Crystal record: Sm2Y2ZrFe25 (Cmmm)

The starting structure is that of Y4ZrNi25 (Cmmm), with the Y on one of its sites replaced by Sm, and Ni replaced by Fe.

Method
VASP relaxed the atoms and the lattice in PBE, with PBE PAW potentials (Fe_pv, Y_sv, Zr_sv, Sm_3), a 520 eV cutoff, Gaussian smearing of 0.1 eV and 7×5×5 k-points along the computed cell's own vectors. The spins are collinear and spin–orbit coupling is left out, so no moment has an orbital part. An atom's moment is the part within a sphere round it, so the atoms' moments needn't add up to the cell's. In a test, such moments on V to Ni lay typically 0.2 to 0.4 μB from measured ordered moments.

Computing times, on virtual CPUs of a shared Intel Xeon server
Method | k-points | Work | Runs | Total CPU time
PBE (VASP) | 7×5×5 | 1 cell of 30 atoms, relaxed | 2 | 15 h
A total includes any relaxation, mostly from another method's geometry, and further runs for band edges, spin states, other properties or references, whose cells and meshes can differ.

The 4f electrons of Sm are frozen in the core, as in Sm³⁺, so no computed moment includes theirs. By Hund's rules the free ion has 0.71 μB, from spin and orbit together, and a crystal's field can lower that. The PBE formation energy is against the pure elements, each relaxed by the same method, and has no fitted corrections. In a test on known compounds, such values lay typically 0.05 eV per atom from measured enthalpies, and over 0.18 in one case of ten. It doesn't show whether the crystal is stable against other compounds.

Structure
The crystal is orthorhombic (Cmmm). Its 30-atom cell in fractional coordinates:
a, b, c = 3.938, 4.995, 21.72 Å; α, β, γ = 83.4°, 90°, 90°
Fe 0 0.4357 0.1286
Fe 0 0.8336 0.3329
Fe 0 0.2333 0.5334
Fe 0 0.6327 0.7347
Fe 0 0.0317 0.9367
Fe 0 0.9683 0.0633
Fe 0 0.3673 0.2653
Fe 0 0.7667 0.4666
Fe 0 0.1664 0.6671
Fe 0 0.5643 0.8714
Fe 0.5 0 0
Fe 0.5 0.4013 0.1975
Fe 0.5 0.8001 0.3998
Fe 0.5 0.1999 0.6002
Fe 0.5 0.5987 0.8025
Fe 0.5 0.6988 0.0958
Fe 0.5 0.1015 0.2996
Fe 0.5 0.5 0.5
Fe 0.5 0.8985 0.7004
Fe 0.5 0.3012 0.9042
Fe 0.5 0.2054 0.0958
Fe 0.5 0.5989 0.2996
Fe 0.5 0 0.5
Fe 0.5 0.4011 0.7004
Fe 0.5 0.7946 0.9042
Y 0 0.3002 0.3996
Y 0 0.6998 0.6004
Zr 0 0.5 0
Sm 0 0.9011 0.1977
Sm 0 0.0989 0.8023

Spin moments in μB, without the 4f electrons of Sm, in the same order of atoms:
PBE: 2.08 2.09 2.09 2.10 2.05 2.05 2.10 2.09 2.09 2.08 1.78 2.07 2.00 2.00 2.07 2.00 2.03 2.03 2.03 2.00 2.00 2.03 2.03 2.03 2.00 −0.34 −0.34 −0.38 −0.25 −0.25

Results
Property | Method and value
Net spin moment of the 30-atom cell, without the 4f electrons of Sm | PBE gives 47.76 μB
Formation energy | PBE gives −0.034 eV/atom
Volume | PBE gives 14.15 Å³ per atom

In PBE the state given has antiparallel spins that don't cancel, and no gap or one of under 0.1 eV. Its spins started with sizes of 3 μB on Fe. The crystal was relaxed from a start with parallel spins. No other order was tried, so the true one is left open. The relaxation kept the symmetry of the atoms and their starting spins. Any distortions of under 0.02 Å were then averaged out.